Relaxed structures: V4Cr3Ru

One point defect at a time was put into V4Cr3Ru: V vacancy (next to 4 Cr and 4 Ru); V vacancy (next to 6 Cr, 2 Ru and 6 V); O interstitial. The perfect cell has 32 atoms. Its lattice was held, and the atoms relaxed.

V4Cr3Ru (Pmmm), relaxed in r2SCAN:
{"group": "Pmmm", "cell": {"a": 2.916, "b": 4.155, "c": 8.22}, "sites": [["Cr", "1f", 0.5, 0.5, 0], ["Cr", "2s", 0.5, 0, 0.2489], ["Ru", "1h", 0.5, 0.5, 0.5], ["V", "1a", 0, 0, 0], ["V", "1c", 0, 0, 0.5], ["V", "2r", 0, 0.5, 0.243]]}

A neutral V vacancy (next to 4 Cr and 4 Ru) in V4Cr3Ru (Pmmm), 32-atom cell, relaxed in r2SCAN:
{"group": "Fmmm", "cell": {"a": 8.31, "b": 11.665, "c": 16.44}, "sites": [["Cr", "16k", 0.25, 0.1248, 0.25], ["Cr", "16m", 0, 0.1246, 0.3747], ["Cr", "16m", 0, 0.1256, 0.1261], ["Ru", "16o", 0.2494, 0.1243, 0.5], ["V", "4a", 0, 0, 0], ["V", "8c", 0, 0.25, 0.25], ["V", "8h", 0, 0.2491, 0.5], ["V", "8i", 0, 0, 0.2502], ["V", "16j", 0.25, 0.25, 0.1276], ["V", "16n", 0.2484, 0, 0.3734]]}

A neutral V vacancy (next to 4 Cr and 4 Ru) in V4Cr3Ru (Pmmm), 32-atom cell, relaxed in PBEsol:
{"group": "Fmmm", "cell": {"a": 8.255, "b": 11.593, "c": 16.348}, "sites": [["Cr", "16k", 0.25, 0.1248, 0.25], ["Cr", "16m", 0, 0.1248, 0.3744], ["Cr", "16m", 0, 0.1253, 0.126], ["Ru", "16o", 0.2484, 0.1239, 0.5], ["V", "4a", 0, 0, 0], ["V", "8c", 0, 0.25, 0.25], ["V", "8h", 0, 0.2492, 0.5], ["V", "8i", 0, 0, 0.2502], ["V", "16j", 0.25, 0.25, 0.1276], ["V", "16n", 0.2482, 0, 0.3732]]}

A neutral V vacancy (next to 6 Cr, 2 Ru and 6 V) in V4Cr3Ru (Pmmm), 32-atom cell, relaxed in r2SCAN:
{"group": "Fmm2", "cell": {"a": 8.31, "b": 11.665, "c": 16.44}, "sites": [["Cr", "8c", 0, 0.122, 0.7529], ["Cr", "8c", 0, 0.1258, 0.2505], ["Cr", "16e", 0.2479, 0.1253, 0.8736], ["Cr", "16e", 0.2487, 0.125, 0.626], ["Ru", "8c", 0, 0.1241, 0.4996], ["Ru", "8c", 0, 0.1243, 0.9995], ["V", "4a", 0, 0, 0.129], ["V", "4a", 0, 0, 0.3718], ["V", "4a", 0, 0, 0.6291], ["V", "8b", 0.25, 0.25, 0.2502], ["V", "8b", 0.25, 0.25, 0.4979], ["V", "8c", 0, 0.2469, 0.8722], ["V", "8c", 0, 0.2482, 0.1264], ["V", "8d", 0.2458, 0, 0.9998], ["V", "8d", 0.2495, 0, 0.7512]]}

A neutral V vacancy (next to 6 Cr, 2 Ru and 6 V) in V4Cr3Ru (Pmmm), 32-atom cell, relaxed in PBEsol:
{"group": "Fmm2", "cell": {"a": 8.255, "b": 11.593, "c": 16.348}, "sites": [["Cr", "8c", 0, 0.1228, 0.7525], ["Cr", "8c", 0, 0.1255, 0.2504], ["Cr", "16e", 0.2483, 0.1253, 0.8737], ["Cr", "16e", 0.249, 0.1249, 0.6261], ["Ru", "8c", 0, 0.124, 0.4999], ["Ru", "8c", 0, 0.1241, 0.9992], ["V", "4a", 0, 0, 0.1286], ["V", "4a", 0, 0, 0.3719], ["V", "4a", 0, 0, 0.6294], ["V", "8b", 0.25, 0.25, 0.2502], ["V", "8b", 0.25, 0.25, 0.498], ["V", "8c", 0, 0.2477, 0.8721], ["V", "8c", 0, 0.2486, 0.1268], ["V", "8d", 0.246, 0, 0.9997], ["V", "8d", 0.2493, 0, 0.7511]]}

A neutral O interstitial in V4Cr3Ru (Pmmm), 32-atom cell, relaxed in r2SCAN:
{"group": "Fmm2", "cell": {"a": 8.31, "b": 11.665, "c": 16.44}, "sites": [["Cr", "8c", 0, 0.12, 0.1331], ["Cr", "8c", 0, 0.1239, 0.8832], ["Cr", "8c", 0, 0.1241, 0.3839], ["Cr", "8c", 0, 0.1541, 0.6329], ["Cr", "16e", 0.2499, 0.1256, 0.5078], ["O", "4a", 0, 0, 0.6331], ["Ru", "16e", 0.2499, 0.1258, 0.259], ["V", "4a", 0, 0, 0.0075], ["V", "4a", 0, 0, 0.259], ["V", "4a", 0, 0, 0.5078], ["V", "4a", 0, 0, 0.7606], ["V", "8b", 0.25, 0.25, 0.1298], ["V", "8b", 0.25, 0.25, 0.3876], ["V", "8c", 0, 0.2468, 0.0063], ["V", "8c", 0, 0.2474, 0.2615], ["V", "8d", 0.2492, 0, 0.387], ["V", "8d", 0.2493, 0, 0.6285]]}

A neutral O interstitial in V4Cr3Ru (Pmmm), 32-atom cell, relaxed in PBEsol:
{"group": "Fmm2", "cell": {"a": 8.255, "b": 11.593, "c": 16.348}, "sites": [["Cr", "8c", 0, 0.12, 0.1331], ["Cr", "8c", 0, 0.1239, 0.8836], ["Cr", "8c", 0, 0.1242, 0.3837], ["Cr", "8c", 0, 0.1545, 0.6331], ["Cr", "16e", 0.2498, 0.1257, 0.5077], ["O", "4a", 0, 0, 0.6328], ["Ru", "16e", 0.25, 0.1258, 0.259], ["V", "4a", 0, 0, 0.0077], ["V", "4a", 0, 0, 0.2588], ["V", "4a", 0, 0, 0.5079], ["V", "4a", 0, 0, 0.7602], ["V", "8b", 0.25, 0.25, 0.1298], ["V", "8b", 0.25, 0.25, 0.3877], ["V", "8c", 0, 0.2467, 0.0063], ["V", "8c", 0, 0.2473, 0.2618], ["V", "8d", 0.2488, 0, 0.6284], ["V", "8d", 0.2493, 0, 0.3871]]}
